Relaxed structures: Mg4InSb

In Mg4InSb, every In atom was replaced by Al, Zn, Ga or Tl. Each began in the structure of Mg4InSb, and the atoms and the lattice relaxed within its symmetry.

Mg4AlSb (R-3m), held on the lattice of Mg4InSb, relaxed in PBEsol (VASP):
{"group": "R-3m", "cell": {"a": 4.77, "c": 23.626}, "sites": [["Al", "3b", 0, 0, 0.5], ["Mg", "6c", 0, 0, 0.1328], ["Mg", "6c", 0, 0, 0.3837], ["Sb", "3a", 0, 0, 0]]}
